Tetragonal Mg2ScZn from first principles

Mg2ScZn was built from Mg2ScCu (P4mm) by replacing Cu by Zn.

How was it computed?
r2SCAN: meta-GGA DFT (our DFT code), gave the structure
PBEsol: plane-wave DFT (our DFT code), relaxed for itself

Computing times, on virtual CPUs of a shared Intel Xeon server
Method | k-points | One run
r2SCAN (our DFT code) | 12×12×5 | 69 s on 1 CPU
PBEsol (our DFT code) | 12×12×5 | 26 s on 1 CPU
SCAN+rVV10 (VASP) | 12×12×5 | not given
r2SCAN+SOC (our DFT code) | 12×12×5 | 1.9 min on 1 CPU
HSE06 (our DFT code) | 10×10×4 | 2.7 min on 2 CPUs
One run is the wall time to compute the 4-atom cell from scratch, at fixed geometry with those k-points, plus any analysis of its bands, orbitals and charges, which differs between methods.

The plasma energy is the unscreened one, from the bands' slopes on the Fermi surface, which was sampled on a fine grid of its own, and not on the k-mesh. It is not the plasmon's energy, which is shifted by transitions between bands. Among metals that have been measured, Drude fits to optical data mostly come within 10% of such values for simple and noble metals. They are up to about 40% lower for transition metals and their compounds, and lower still for strongly correlated ones. The mean over directions is a root mean square. The resistivity is only the part that phonons cause in a perfect, ordered crystal, by the Boltzmann equation with harmonic phonons and no thermal expansion. In tests, half of 74 compounds measured 1.1 to 2 times r2SCAN's value, or 1.2 to 2.1 times PBEsol's, in part from their defects. A quarter measured more, carbides often several times as much, and a few about a third less than was computed. The mean over directions is the inverse of the mean conductivity, and is near a polycrystal's value.

Where are the atoms?
The crystal is tetragonal (P4mm). Its primitive cell in JSON:
{"lattice_angstrom": [[3.1662, 0.0, 0.0], [0.0, 3.1662, 0.0], [0.0, 0.0, 8.1318]], "species": ["Mg", "Mg", "Sc", "Zn"], "fractional": [[0.0, 0.0, 0.4201], [0.5, 0.5, 0.6977], [0.0, 0.0, 0.9886], [0.5, 0.5, 0.2068]]}

What is known of its stability?
At 0 K, r2SCAN finds no imaginary vibration in a supercell of 128 atoms.

What does the calculation predict?
Property | Method and value
Formation energy (eV/atom) | r2SCAN gives −0.149, PBEsol gives −0.134
Volume per atom (Å³) | r2SCAN gives 20.38, PBEsol gives 20.07
Resistivity from phonons at 300 K (mean over directions), in μΩ cm | r2SCAN gives 17.3, PBEsol gives 19.3
Drude plasma energy (mean over directions), in eV | r2SCAN gives 4.80, PBEsol gives 4.78

It has no band gap in r2SCAN, and the states at the Fermi level are mainly Sc d. It has none in HSE06 either.